Relaxed structures: ZnS

Hydrostatic pressure was applied to ZnS. The atoms and the lattice relaxed at each pressure.

ZnS (R3m), at 3 GPa, relaxed in PBEsol:
{"group": "R3m", "cell": {"a": 3.741, "c": 45.929}, "sites": [["S", "3a", 0, 0, 0.0834], ["S", "3a", 0, 0, 0.2168], ["S", "3a", 0, 0, 0.4833], ["S", "3a", 0, 0, 0.6833], ["S", "3a", 0, 0, 0.95], ["Zn", "3a", 0, 0, 0.1333], ["Zn", "3a", 0, 0, 0.2667], ["Zn", "3a", 0, 0, 0.5333], ["Zn", "3a", 0, 0, 0.7333], ["Zn", "3a", 0, 0, 0.9999]]}

ZnS (R3m), at 6 GPa, relaxed in PBEsol:
{"group": "R3m", "cell": {"a": 3.702, "c": 45.479}, "sites": [["S", "3a", 0, 0, 0.0834], ["S", "3a", 0, 0, 0.2168], ["S", "3a", 0, 0, 0.4833], ["S", "3a", 0, 0, 0.6833], ["S", "3a", 0, 0, 0.95], ["Zn", "3a", 0, 0, 0.1333], ["Zn", "3a", 0, 0, 0.2667], ["Zn", "3a", 0, 0, 0.5333], ["Zn", "3a", 0, 0, 0.7333], ["Zn", "3a", 0, 0, 0.9999]]}

ZnS (R3m), at 9 GPa, relaxed in PBEsol:
{"group": "R3m", "cell": {"a": 3.668, "c": 45.09}, "sites": [["S", "3a", 0, 0, 0.05], ["S", "3a", 0, 0, 0.3167], ["S", "3a", 0, 0, 0.5166], ["S", "3a", 0, 0, 0.7832], ["S", "3a", 0, 0, 0.9166], ["Zn", "3a", 0, 0, 0.0001], ["Zn", "3a", 0, 0, 0.2667], ["Zn", "3a", 0, 0, 0.4667], ["Zn", "3a", 0, 0, 0.7333], ["Zn", "3a", 0, 0, 0.8668]]}
